Relaxed structures: Ba5Bi4

Hydrostatic pressure was applied to Ba5Bi4. The atoms and the lattice relaxed at each pressure.

Ba5Bi4 (Cmce), relaxed in PBEsol (Quantum ESPRESSO):
{"group": "Cmce", "cell": {"a": 17.885, "b": 9.142, "c": 9.177}, "sites": [["Ba", "4a", 0, 0, 0], ["Ba", "16g", 0.1452, 0.1691, 0.3347], ["Bi", "8d", 0.1995, 0, 0], ["Bi", "8f", 0, 0.119, 0.6184]]}

Ba5Bi4 (Cmce), at 0.5 GPa, relaxed in r2SCAN (VASP):
{"group": "Cmce", "cell": {"a": 18.062, "b": 9.211, "c": 9.252}, "sites": [["Ba", "4a", 0, 0, 0], ["Ba", "16g", 0.1461, 0.1686, 0.3355], ["Bi", "8d", 0.1987, 0, 0], ["Bi", "8f", 0, 0.118, 0.6171]]}

Ba5Bi4 (Cmce), at 0.5 GPa, relaxed in PBEsol (Quantum ESPRESSO):
{"group": "Cmce", "cell": {"a": 17.771, "b": 9.092, "c": 9.128}, "sites": [["Ba", "4a", 0, 0, 0], ["Ba", "16g", 0.145, 0.1698, 0.3338], ["Bi", "8d", 0.2002, 0, 0], ["Bi", "8f", 0, 0.1192, 0.6191]]}

Ba5Bi4 (Cmce), at 1 GPa, relaxed in r2SCAN (VASP):
{"group": "Cmce", "cell": {"a": 17.953, "b": 9.163, "c": 9.204}, "sites": [["Ba", "4a", 0, 0, 0], ["Ba", "16g", 0.146, 0.1692, 0.3348], ["Bi", "8d", 0.1992, 0, 0], ["Bi", "8f", 0, 0.1183, 0.6174]]}

Ba5Bi4 (Cmce), at 1 GPa, relaxed in PBEsol (Quantum ESPRESSO):
{"group": "Cmce", "cell": {"a": 17.664, "b": 9.046, "c": 9.082}, "sites": [["Ba", "4a", 0, 0, 0], ["Ba", "16g", 0.1448, 0.1704, 0.333], ["Bi", "8d", 0.2008, 0, 0], ["Bi", "8f", 0, 0.1194, 0.6196]]}

Ba5Bi4 (Cmce), at 2 GPa, relaxed in r2SCAN (VASP):
{"group": "Cmce", "cell": {"a": 17.753, "b": 9.078, "c": 9.118}, "sites": [["Ba", "4a", 0, 0, 0], ["Ba", "16g", 0.1458, 0.1703, 0.3336], ["Bi", "8d", 0.2, 0, 0], ["Bi", "8f", 0, 0.1187, 0.618]]}

Ba5Bi4 (Cmce), at 2 GPa, relaxed in PBEsol (Quantum ESPRESSO):
{"group": "Cmce", "cell": {"a": 17.47, "b": 8.966, "c": 8.998}, "sites": [["Ba", "4a", 0, 0, 0], ["Ba", "16g", 0.1445, 0.1717, 0.3317], ["Bi", "8d", 0.2017, 0, 0], ["Bi", "8f", 0, 0.1199, 0.6199]]}
